Relaxed structures: SnWS2Se2

In SnWS2Se2, a fraction x of the Se atoms was replaced by Te. Every composition used one cell of 12 atoms with 4 of these sites, and the atoms and the lattice relaxed.

SnWS2Se2 (P3m1), relaxed in rVV10:
{"group": "P3m1", "cell": {"a": 3.495, "c": 12.68}, "sites": [["S", "1a", 0, 0, 0.3782], ["S", "1b", "1/3", "2/3", 0.608], ["Se", "1a", 0, 0, 0.1305], ["Se", "1b", "1/3", "2/3", 0.8848], ["Sn", "1a", 0, 0, 0.7367], ["W", "1b", "1/3", "2/3", 0.2618]]}

SnWS2TeSe (P3m1), relaxed in rVV10:
{"group": "P3m1", "cell": {"a": 3.579, "c": 12.763}, "sites": [["S", "1a", 0, 0, 0.3836], ["S", "1b", "1/3", "2/3", 0.6069], ["Se", "1b", "1/3", "2/3", 0.8766], ["Sn", "1a", 0, 0, 0.7339], ["Te", "1a", 0, 0, 0.1261], ["W", "1b", "1/3", "2/3", 0.273]]}

SnWS2Te2 (P3m1), relaxed in rVV10:
{"group": "P3m1", "cell": {"a": 3.473, "c": 14.985}, "sites": [["S", "1a", 0, 0, 0.3803], ["S", "1b", "1/3", "2/3", 0.5759], ["Sn", "1a", 0, 0, 0.6831], ["Te", "1a", 0, 0, 0.1562], ["Te", "1b", "1/3", "2/3", 0.9195], ["W", "1b", "1/3", "2/3", 0.285]]}
